Relaxed structures: Zn5S2Se2Te

In Zn5S2Se2Te, every Zn atom was replaced by Mg, Cu, Cd or Hg. Each began in the structure of Zn5S2Se2Te, and the atoms and the lattice relaxed within its symmetry.

Mg5S2Se2Te (R3m), relaxed in PBE (VASP):
{"group": "R3m", "cell": {"a": 4.22, "c": 51.833}, "sites": [["Mg", "3a", 0, 0, 0.0001], ["Mg", "3a", 0, 0, 0.1278], ["Mg", "3a", 0, 0, 0.2664], ["Mg", "3a", 0, 0, 0.5386], ["Mg", "3a", 0, 0, 0.7334], ["S", "3a", 0, 0, 0.0803], ["S", "3a", 0, 0, 0.2189], ["Se", "3a", 0, 0, 0.6834], ["Se", "3a", 0, 0, 0.95], ["Te", "3a", 0, 0, 0.4844]]}

Cd5S2Se2Te (R3m), relaxed in PBE (VASP):
{"group": "R3m", "cell": {"a": 4.367, "c": 53.694}, "sites": [["Cd", "3a", 0, 0, 0.1286], ["Cd", "3a", 0, 0, 0.2663], ["Cd", "3a", 0, 0, 0.5376], ["Cd", "3a", 0, 0, 0.7337], ["Cd", "3a", 0, 0, 0], ["S", "3a", 0, 0, 0.081], ["S", "3a", 0, 0, 0.2183], ["Se", "3a", 0, 0, 0.6836], ["Se", "3a", 0, 0, 0.95], ["Te", "3a", 0, 0, 0.4843]]}

Hg5S2Se2Te (R3m), relaxed in PBE (VASP):
{"group": "R3m", "cell": {"a": 4.408, "c": 54.25}, "sites": [["Hg", "3a", 0, 0, 0.1287], ["Hg", "3a", 0, 0, 0.2662], ["Hg", "3a", 0, 0, 0.5373], ["Hg", "3a", 0, 0, 0.7337], ["Hg", "3a", 0, 0, 0.9999], ["S", "3a", 0, 0, 0.0813], ["S", "3a", 0, 0, 0.2182], ["Se", "3a", 0, 0, 0.6837], ["Se", "3a", 0, 0, 0.95], ["Te", "3a", 0, 0, 0.4842]]}
